Computed properties of ZrV4N5 (I4/mmm)

This crystal was derived from ZrTi4N5 (I4/mmm; itself made from TiN by substitution) by replacing Ti by V.

How was it computed?
Structure relaxed by LDA in the program VASP. Relaxed separately: the machine-learned potential PET-OMat-S.

Computing times, on virtual CPUs of a shared server
Method | k-points | One run
LDA (VASP) | 9×9×9 | 3.1 min on 2 CPUs
r2SCAN (VASP) | 9×9×9 | 7.1 min on 4 CPUs
PET-OMat-S | n/a | under 1 s on 1 CPU
One run is the wall time to compute the 10-atom cell from scratch, at fixed geometry with those k-points, plus any analysis of its bands, orbitals and charges, which differs between methods.

A machine-learned potential finds that this structure, once disturbed, distorts and gains at least 19 meV per atom. The density of states is a broadened average over interpolated bands, and can be 20% or more from the value at the Fermi level itself.

Where are the atoms?
Tetragonal, I4/mmm (No. 139), with a = 2.957 Å, c = 20.872 Å
N 4e (0, 0, 0.1050), 4e (0, 0, 0.2968), 2b (0, 0, 1/2)
V 4e (0, 0, 0.3894), 4e (0, 0, 0.1998)
Zr 2a (0, 0, 0)

What is known of its stability?
At 0 K, PET-OMat-S finds it unstable, with imaginary vibration at the zone centre (down to 48i cm⁻¹).

What does the calculation predict?
Method | Formation energy (eV/atom) | Volume per atom (Å³) | Density of states at E_F (states/eV per atom)
LDA | −1.476 | 9.12 | 0.65
PET-OMat-S | −1.127 | 9.64 | n/a

It has no band gap in LDA, and the states at the Fermi level are mainly V d.